AgPd3Zn2Si4 (C2)

This crystal was derived from Pd2ZnSi2 (C2/m) by replacing 25% of the Pd by Ag in an ordered pattern.

Method
The geometry is from r2SCAN (500 eV cutoff) under symmetry constraints. Values from the hybrid HSE12 and PBEsol follow a separate relaxation.

Computing times, on virtual CPUs of a shared AMD EPYC server
Method | k-points | One run
r2SCAN | 6×6×6 | 2.1 min on 1 CPU
PBEsol | 6×6×6 | 82 s on 1 CPU
HSE12 | 6×6×6 | 4.4 min on 6 CPUs
One run is the wall time to compute the 10-atom cell from scratch, at fixed geometry with those k-points, plus any analysis of its bands, orbitals and charges, which differs between methods.

HSE12 tends to make a metal's bands too wide and its moments too large, so a GGA is often nearer to measurement. HSE12 is a refit of the screened hybrid HSE06, with more exact exchange. The density of states is a broadened average over interpolated bands, and can be 20% or more from the value at the Fermi level itself.

Structure
The crystal is monoclinic (C2). Its primitive cell in extended XYZ format, in Å:
10
Lattice="-5.5106 0 -0.1449 1.391 -3.4712 4.3298 1.391 3.4712 4.3298" pbc="T T T"
Si -3.755 0.094 0.873
Si 0.5 -0.037 5.307
Si -3.229 -0.037 3.208
Si 1.026 0.094 7.641
Zn -0.798 -0.094 2.052
Zn -1.931 -0.094 6.462
Ag -1.364 1.43 4.257
Pd 1.391 -2.079 4.33
Pd -1.364 -1.334 4.257
Pd 1.391 2.057 4.33

Properties
Property | Method and value
Formation energy (eV/atom) | r2SCAN gives −0.199, PBEsol gives −0.262
Volume per atom (Å³) | r2SCAN gives 16.42, HSE12 gives 16.42, PBEsol gives 16.17
Bulk modulus (GPa) | r2SCAN gives 118, PBEsol gives 123
Density of states within 0.4 eV of E_F (states/eV per atom) | r2SCAN gives 0.27, HSE12 gives 0.22, PBEsol gives 0.28
Shear modulus (GPa) | r2SCAN gives 42, PBEsol gives 41
Debye temperature from elasticity (K) | r2SCAN gives 329, PBEsol gives 322

It has no band gap in r2SCAN. It has none in HSE12 either.

Stability
At 0 K, PBEsol finds no imaginary vibration at the zone centre, though the machine-learned potential PET-OMAD-S finds a vibration that is very soft or unstable. Its r2SCAN energy of mixing from Pd2ZnSi2 and Ag2ZnSi2 in the C2/m structure is −6 meV/atom.